Relaxed structures: Mn3TeO8

One point defect at a time was put into Mn3TeO8: O vacancy (site 3 of 4); Mn vacancy (site 3 of 3); O interstitial. The perfect cell has 24 atoms. Its lattice was held, and the atoms relaxed.

A neutral O vacancy (site 3 of 4) in Mn3TeO8 (P2), 24-atom cell, spin-polarized, relaxed in r2SCAN:
23
Lattice="-4.7085 -4.837 0.1244 4.2955 -5.0365 -0.005 4.5825 -0.0364 5.4441" pbc="T T T"
Mn 4.205 -5.113 0.029
O -1.36 -8.185 0.202
Mn -0.177 -4.914 0.155
O 1.039 -1.705 0.206
O 0.771 -6.504 0.315
O -1.074 -3.286 0.304
O 0.644 -9.036 1.408
O 3.295 -6.001 1.515
O 0.931 -4.108 1.535
O -1.231 -5.722 1.558
Mn -0.282 -7.379 1.718
Mn -0.027 -2.481 1.678
Mn 2.176 -4.958 2.645
Mn -2.439 -4.866 2.728
O 3.249 -3.375 2.841
O 1.165 -1.591 2.901
O 3.055 -8.301 3.002
O 1.001 -6.484 3.038
O 5.634 -4.136 4.14
O 3.254 -0.984 4.21
O 3.039 -5.717 4.289
Te 2.016 -7.385 4.426
Te 2.146 -2.553 4.401

A neutral O vacancy (site 3 of 4) in Mn3TeO8 (P2), 24-atom cell, spin-polarized, relaxed in PBEsol:
23
Lattice="-4.553 -4.7353 0.121 4.4132 -5.1832 -0.005 4.5621 -0.1619 5.3364" pbc="T T T"
Mn 4.35 -5.263 0.121
Mn -0.059 -4.929 0.101
O -1.002 -8.324 0.315
O 0.909 -6.527 0.285
O -0.959 -3.305 0.275
O 0.97 -1.641 0.267
O 0.983 -9.078 1.436
O 3.412 -6.133 1.51
O -1.085 -5.766 1.476
O 1.045 -4.123 1.461
Mn 0.018 -2.509 1.639
Mn -0.049 -7.407 1.662
Mn 2.279 -5.046 2.56
Mn -2.273 -4.837 2.686
O 3.319 -3.439 2.772
O 1.197 -1.651 2.846
O 3.285 -8.508 2.91
O 1.143 -6.548 2.911
O 5.667 -4.443 4.03
O 3.194 -5.659 4.148
O 3.293 -1.024 4.126
Te 2.195 -2.637 4.32
Te 2.206 -7.487 4.397

A neutral Mn vacancy (site 3 of 3) in Mn3TeO8 (P2), 24-atom cell, spin-polarized, relaxed in r2SCAN:
23
Lattice="-4.7085 -4.837 0.1244 4.2955 -5.0365 -0.005 4.5825 -0.0364 5.4441" pbc="T T T"
Mn 0.041 -0.048 0.104
O 0.794 -6.6 0.228
Mn -0.222 -4.912 0.163
O 1.032 -1.664 0.23
O -1.387 -8.232 0.279
O -1.209 -3.293 0.282
O 0.575 -8.998 1.416
O -1.134 -5.808 1.404
O 3.277 -5.848 1.496
O 0.878 -4.117 1.511
Mn -0.277 -7.401 1.578
Mn -0.067 -2.461 1.776
Mn 2.096 -4.968 2.765
O 0.996 -6.534 2.941
O 3.2 -3.399 2.873
O 1.111 -1.723 2.946
O 3.086 -8.208 2.991
O 3.067 -5.808 4.219
O 1.167 -4.094 4.227
O 5.541 -4.114 4.277
Te 2.262 -2.404 4.31
O 3.405 -0.949 4.272
Te 1.976 -7.496 4.373

A neutral Mn vacancy (site 3 of 3) in Mn3TeO8 (P2), 24-atom cell, spin-polarized, relaxed in PBEsol:
23
Lattice="-4.553 -4.7353 0.121 4.4132 -5.1832 -0.005 4.5621 -0.1619 5.3364" pbc="T T T"
Mn 0.052 -0.049 0.097
O 0.971 -6.611 0.235
Mn -0.096 -4.934 0.156
O 1.064 -1.669 0.25
O -1.152 -8.289 0.285
O -1.104 -3.311 0.3
O 0.835 -8.986 1.39
O -0.984 -5.889 1.381
O 3.428 -5.997 1.465
O 0.981 -4.139 1.48
Mn -0.072 -7.435 1.564
Mn 0.001 -2.473 1.721
Mn 2.222 -5.054 2.688
O 3.287 -3.493 2.814
O 3.268 -8.341 2.927
O 1.162 -6.611 2.881
O 1.183 -1.762 2.882
O 3.236 -5.879 4.124
O 1.25 -4.195 4.134
O 5.574 -4.329 4.163
Te 2.314 -2.478 4.247
O 3.468 -1.008 4.156
Te 2.176 -7.593 4.308

A neutral O interstitial in Mn3TeO8 (P2), 24-atom cell, spin-polarized, relaxed in r2SCAN:
25
Lattice="-4.7085 -4.837 0.1244 4.2955 -5.0365 -0.005 4.5825 -0.0364 5.4441" pbc="T T T"
O 0.661 -6.647 0.117
Mn -0.272 -4.952 0.124
Mn 0.07 -0.073 0.059
O -1.26 -3.269 0.262
O -1.452 -8.348 0.388
O 1.067 -1.726 0.368
O 3.352 -5.83 1.454
O 0.788 -4.091 1.484
O 0.66 -9.061 1.556
O -1.254 -5.756 1.555
Mn -0.328 -7.422 1.721
Mn -0.119 -2.475 1.766
O 1.232 -6.471 2.333
Mn 2.152 -4.899 2.633
Mn 6.541 -5.075 2.692
O 3.175 -3.364 2.984
O 1.205 -1.615 2.954
O 2.874 -8.314 3.076
O 0.618 -6.608 3.6
O 1.084 -4.064 4.231
O 3.232 -0.881 4.24
O 3.048 -5.903 4.262
O 5.563 -4.223 4.258
Te 2.18 -2.485 4.408
Te 2.016 -7.499 4.636

A neutral O interstitial in Mn3TeO8 (P2), 24-atom cell, spin-polarized, relaxed in PBEsol:
25
Lattice="-4.553 -4.7353 0.121 4.4132 -5.1832 -0.005 4.5621 -0.1619 5.3364" pbc="T T T"
O 0.662 -6.672 0.134
Mn -0.121 -4.965 0.09
Mn 0.069 -0.079 0.074
O -0.996 -3.345 0.347
O 3.465 -3.775 0.359
O 0.977 -1.653 0.431
O 3.415 -6.018 1.427
O 1.001 -4.108 1.418
O 0.978 -9.105 1.494
O -1.14 -5.808 1.49
Mn -0.12 -7.46 1.618
Mn -0.035 -2.487 1.714
O 1.3 -6.54 2.37
Mn 6.663 -5.269 2.644
Mn 2.267 -4.96 2.583
O 3.27 -3.458 2.844
O 1.208 -1.663 2.891
O 3.138 -8.412 2.955
O 0.723 -6.761 3.624
O 3.221 -5.8 4.097
O 5.64 -4.493 4.107
O 1.158 -4.232 4.082
O 3.279 -0.825 4.104
Te 2.258 -2.556 4.372
Te 2.259 -7.568 4.621
